Relaxed structures: ZrSi

Biaxial strain was applied to ZrSi in the (001) plane. Positive strain is tensile. The atoms and the rest of the lattice relaxed, so that the only stress is the imposed one.

ZrSi (Pnma), -3% biaxial strain in the (001) plane, relaxed in PBEsol:
{"group": "Pnma", "cell": {"a": 6.737, "b": 3.658, "c": 5.363}, "sites": [["Si", "4c", 0.0437, 0.25, 0.6357], ["Zr", "4c", 0.1717, 0.25, 0.1223]]}

ZrSi (Pnma), -1.5% biaxial strain in the (001) plane, relaxed in PBEsol:
{"group": "Pnma", "cell": {"a": 6.841, "b": 3.715, "c": 5.32}, "sites": [["Si", "4c", 0.0433, 0.25, 0.6369], ["Zr", "4c", 0.1737, 0.25, 0.1239]]}

ZrSi (Pnma), +1.5% biaxial strain in the (001) plane, relaxed in PBEsol:
{"group": "Pnma", "cell": {"a": 7.049, "b": 3.828, "c": 5.239}, "sites": [["Si", "4c", 0.0417, 0.25, 0.6398], ["Zr", "4c", 0.1784, 0.25, 0.1272]]}

ZrSi (Pnma), +3% biaxial strain in the (001) plane, relaxed in PBEsol:
{"group": "Pnma", "cell": {"a": 7.153, "b": 3.885, "c": 5.199}, "sites": [["Si", "4c", 0.0406, 0.25, 0.6414], ["Zr", "4c", 0.181, 0.25, 0.1288]]}

ZrSi (Pnma), +3% biaxial strain in the (001) plane, other dimensions held, relaxed in PBEsol:
{"group": "Pnma", "cell": {"a": 7.153, "b": 3.885, "c": 5.279}, "sites": [["Si", "4c", 0.0416, 0.25, 0.6405], ["Zr", "4c", 0.1793, 0.25, 0.128]]}
